Relaxed structures: V3FeAl2C2

Biaxial strain was applied to V3FeAl2C2 in the (0001) plane. Positive strain is tensile. The atoms and the rest of the lattice relaxed, so that the only stress is the imposed one.

V3FeAl2C2 (P3m1), spin-polarized, relaxed in r2SCAN (VASP):
{"group": "P3m1", "cell": {"a": 2.89, "c": 12.804}, "sites": [["Al", "1a", 0, 0, 0.675], ["Al", "1b", "1/3", "2/3", 0.1642], ["C", "1c", "2/3", "1/3", 0.4201], ["C", "1c", "2/3", "1/3", 0.9125], ["Fe", "1b", "1/3", "2/3", 0.8311], ["V", "1a", 0, 0, 0.3323], ["V", "1a", 0, 0, 0.9966], ["V", "1b", "1/3", "2/3", 0.5081]]}

V3FeAl2C2 (P3m1), -2% biaxial strain in the (0001) plane, spin-polarized, relaxed in r2SCAN (VASP):
{"group": "P3m1", "cell": {"a": 2.832, "c": 12.968}, "sites": [["Al", "1a", 0, 0, 0.6748], ["Al", "1b", "1/3", "2/3", 0.1642], ["C", "1c", "2/3", "1/3", 0.42], ["C", "1c", "2/3", "1/3", 0.9122], ["Fe", "1b", "1/3", "2/3", 0.8307], ["V", "1a", 0, 0, 0.3314], ["V", "1a", 0, 0, 0.9977], ["V", "1b", "1/3", "2/3", 0.5088]]}

V3FeAl2C2 (P3m1), -2% biaxial strain in the (0001) plane, spin-polarized, relaxed in PBEsol (GPAW):
{"group": "P3m1", "cell": {"a": 2.826, "c": 12.93}, "sites": [["Al", "1a", 0, 0, 0.6757], ["Al", "1b", "1/3", "2/3", 0.1642], ["C", "1c", "2/3", "1/3", 0.4202], ["C", "1c", "2/3", "1/3", 0.9095], ["Fe", "1b", "1/3", "2/3", 0.8321], ["V", "1a", 0, 0, 0.332], ["V", "1a", 0, 0, 0.9979], ["V", "1b", "1/3", "2/3", 0.5083]]}

V3FeAl2C2 (P3m1), -1% biaxial strain in the (0001) plane, spin-polarized, relaxed in r2SCAN (VASP):
{"group": "P3m1", "cell": {"a": 2.861, "c": 12.887}, "sites": [["Al", "1a", 0, 0, 0.6749], ["Al", "1b", "1/3", "2/3", 0.1641], ["C", "1c", "2/3", "1/3", 0.42], ["C", "1c", "2/3", "1/3", 0.9124], ["Fe", "1b", "1/3", "2/3", 0.831], ["V", "1a", 0, 0, 0.3318], ["V", "1a", 0, 0, 0.9971], ["V", "1b", "1/3", "2/3", 0.5084]]}

V3FeAl2C2 (P3m1), -1% biaxial strain in the (0001) plane, spin-polarized, relaxed in PBEsol (GPAW):
{"group": "P3m1", "cell": {"a": 2.855, "c": 12.842}, "sites": [["Al", "1a", 0, 0, 0.6759], ["Al", "1b", "1/3", "2/3", 0.1641], ["C", "1c", "2/3", "1/3", 0.4202], ["C", "1c", "2/3", "1/3", 0.9096], ["Fe", "1b", "1/3", "2/3", 0.8324], ["V", "1a", 0, 0, 0.3323], ["V", "1a", 0, 0, 0.9973], ["V", "1b", "1/3", "2/3", 0.5079]]}

V3FeAl2C2 (P3m1), +1% biaxial strain in the (0001) plane, spin-polarized, relaxed in r2SCAN (VASP):
{"group": "P3m1", "cell": {"a": 2.919, "c": 12.72}, "sites": [["Al", "1a", 0, 0, 0.675], ["Al", "1b", "1/3", "2/3", 0.1642], ["C", "1c", "2/3", "1/3", 0.4201], ["C", "1c", "2/3", "1/3", 0.9127], ["Fe", "1b", "1/3", "2/3", 0.8313], ["V", "1a", 0, 0, 0.3327], ["V", "1a", 0, 0, 0.9961], ["V", "1b", "1/3", "2/3", 0.5077]]}

V3FeAl2C2 (P3m1), +1% biaxial strain in the (0001) plane, spin-polarized, relaxed in PBEsol (GPAW):
{"group": "P3m1", "cell": {"a": 2.912, "c": 12.665}, "sites": [["Al", "1a", 0, 0, 0.6764], ["Al", "1b", "1/3", "2/3", 0.1639], ["C", "1c", "2/3", "1/3", 0.4202], ["C", "1c", "2/3", "1/3", 0.9096], ["Fe", "1b", "1/3", "2/3", 0.8333], ["V", "1a", 0, 0, 0.333], ["V", "1a", 0, 0, 0.9961], ["V", "1b", "1/3", "2/3", 0.5072]]}

V3FeAl2C2 (P3m1), +2% biaxial strain in the (0001) plane, spin-polarized, relaxed in r2SCAN (VASP):
{"group": "P3m1", "cell": {"a": 2.948, "c": 12.633}, "sites": [["Al", "1a", 0, 0, 0.6751], ["Al", "1b", "1/3", "2/3", 0.1643], ["C", "1c", "2/3", "1/3", 0.4201], ["C", "1c", "2/3", "1/3", 0.9128], ["Fe", "1b", "1/3", "2/3", 0.8314], ["V", "1a", 0, 0, 0.3332], ["V", "1a", 0, 0, 0.9956], ["V", "1b", "1/3", "2/3", 0.5073]]}

V3FeAl2C2 (P3m1), +2% biaxial strain in the (0001) plane, spin-polarized, relaxed in PBEsol (GPAW):
{"group": "P3m1", "cell": {"a": 2.941, "c": 12.574}, "sites": [["Al", "1a", 0, 0, 0.6766], ["Al", "1b", "1/3", "2/3", 0.1639], ["C", "1c", "2/3", "1/3", 0.4203], ["C", "1c", "2/3", "1/3", 0.9094], ["Fe", "1b", "1/3", "2/3", 0.8337], ["V", "1a", 0, 0, 0.3334], ["V", "1a", 0, 0, 0.9955], ["V", "1b", "1/3", "2/3", 0.5069]]}

V3FeAl2C2 (P3m1), +2% biaxial strain in the (0001) plane, other dimensions held, spin-polarized, relaxed in r2SCAN (VASP):
{"group": "P3m1", "cell": {"a": 2.948, "c": 12.803}, "sites": [["Al", "1a", 0, 0, 0.6748], ["Al", "1b", "1/3", "2/3", 0.1644], ["C", "1c", "2/3", "1/3", 0.4201], ["C", "1c", "2/3", "1/3", 0.913], ["Fe", "1b", "1/3", "2/3", 0.8318], ["V", "1a", 0, 0, 0.3337], ["V", "1a", 0, 0, 0.9951], ["V", "1b", "1/3", "2/3", 0.5068]]}

V3FeAl2C2 (P3m1), +2% biaxial strain in the (0001) plane, other dimensions held, spin-polarized, relaxed in PBEsol (GPAW):
{"group": "P3m1", "cell": {"a": 2.941, "c": 12.755}, "sites": [["Al", "1a", 0, 0, 0.6764], ["Al", "1b", "1/3", "2/3", 0.164], ["C", "1c", "2/3", "1/3", 0.4203], ["C", "1c", "2/3", "1/3", 0.9097], ["Fe", "1b", "1/3", "2/3", 0.8341], ["V", "1a", 0, 0, 0.334], ["V", "1a", 0, 0, 0.995], ["V", "1b", "1/3", "2/3", 0.5064]]}
